Relaxed structures: GaAl5N3P3

Biaxial strain was applied to GaAl5N3P3 in the (001) plane. Positive strain is tensile. Indices refer to the conventional cell of the ordered crystal (Cm). The atoms and the rest of the lattice relaxed, so that the only stress is the imposed one.

GaAl5N3P3 (Cm), -1% biaxial strain in the (001) plane, relaxed in PBEsol (VASP):
{"group": "Cm", "cell": {"a": 12.424, "b": 3.443, "c": 8.593, "beta": 107.28}, "sites": [["Al", "2a", 0.0532, 0, 0.6515], ["Al", "2a", 0.1112, 0, 0.2346], ["Al", "2a", 0.2409, 0.5, 0.9179], ["Al", "2a", 0.3672, 0, 0.2132], ["Al", "2a", 0.4378, 0, 0.8695], ["Ga", "2a", 0.2699, 0.5, 0.5916], ["N", "2a", 0.1435, 0.5, 0.6991], ["N", "2a", 0.3212, 0, 0.9765], ["N", "2a", 0.4305, 0.5, 0.7571], ["P", "2a", 0.113, 0.5, 0.0644], ["P", "2a", 0.2787, 0, 0.4311], ["P", "2a", 0.4729, 0.5, 0.3536]]}

GaAl5N3P3 (Cm), -0.5% biaxial strain in the (001) plane, relaxed in PBEsol (VASP):
{"group": "Cm", "cell": {"a": 12.487, "b": 3.461, "c": 8.547, "beta": 107.02}, "sites": [["Al", "2a", 0.0545, 0, 0.6527], ["Al", "2a", 0.1104, 0, 0.2333], ["Al", "2a", 0.2409, 0.5, 0.9191], ["Al", "2a", 0.369, 0, 0.2152], ["Al", "2a", 0.4368, 0, 0.8688], ["Ga", "2a", 0.2709, 0.5, 0.591], ["N", "2a", 0.1446, 0.5, 0.6994], ["N", "2a", 0.3209, 0, 0.9775], ["N", "2a", 0.4303, 0.5, 0.7566], ["P", "2a", 0.1111, 0.5, 0.0628], ["P", "2a", 0.277, 0, 0.4289], ["P", "2a", 0.4735, 0.5, 0.3547]]}

GaAl5N3P3 (Cm), +0.5% biaxial strain in the (001) plane, relaxed in PBEsol (VASP):
{"group": "Cm", "cell": {"a": 12.613, "b": 3.496, "c": 8.469, "beta": 106.8}, "sites": [["Al", "2a", 0.0557, 0, 0.6543], ["Al", "2a", 0.1099, 0, 0.2317], ["Al", "2a", 0.2409, 0.5, 0.9206], ["Al", "2a", 0.3714, 0, 0.2181], ["Al", "2a", 0.4354, 0, 0.8682], ["Ga", "2a", 0.2719, 0.5, 0.5901], ["N", "2a", 0.1457, 0.5, 0.6994], ["N", "2a", 0.3203, 0, 0.9785], ["N", "2a", 0.43, 0.5, 0.7565], ["P", "2a", 0.1089, 0.5, 0.0608], ["P", "2a", 0.2754, 0, 0.4265], ["P", "2a", 0.4744, 0.5, 0.3554]]}

GaAl5N3P3 (Cm), +1% biaxial strain in the (001) plane, relaxed in PBEsol (VASP):
{"group": "Cm", "cell": {"a": 12.675, "b": 3.513, "c": 8.432, "beta": 106.71}, "sites": [["Al", "2a", 0.0565, 0, 0.6552], ["Al", "2a", 0.1093, 0, 0.2308], ["Al", "2a", 0.2411, 0.5, 0.9213], ["Al", "2a", 0.3723, 0, 0.2194], ["Al", "2a", 0.4348, 0, 0.8678], ["Ga", "2a", 0.2725, 0.5, 0.5897], ["N", "2a", 0.1464, 0.5, 0.6994], ["N", "2a", 0.3202, 0, 0.979], ["N", "2a", 0.43, 0.5, 0.7565], ["P", "2a", 0.108, 0.5, 0.0599], ["P", "2a", 0.2743, 0, 0.4253], ["P", "2a", 0.4746, 0.5, 0.3558]]}

GaAl5N3P3 (Cm), +1% biaxial strain in the (001) plane, other dimensions held, relaxed in PBEsol (VASP):
{"group": "Cm", "cell": {"a": 12.675, "b": 3.513, "c": 8.514, "beta": 107.05}, "sites": [["Al", "2a", 0.0556, 0, 0.6544], ["Al", "2a", 0.1098, 0, 0.231], ["Al", "2a", 0.2408, 0.5, 0.9206], ["Al", "2a", 0.3714, 0, 0.2185], ["Al", "2a", 0.4352, 0, 0.8685], ["Ga", "2a", 0.272, 0.5, 0.59], ["N", "2a", 0.1459, 0.5, 0.6995], ["N", "2a", 0.3205, 0, 0.9788], ["N", "2a", 0.43, 0.5, 0.7567], ["P", "2a", 0.1091, 0.5, 0.0608], ["P", "2a", 0.2751, 0, 0.4266], ["P", "2a", 0.4747, 0.5, 0.3546]]}
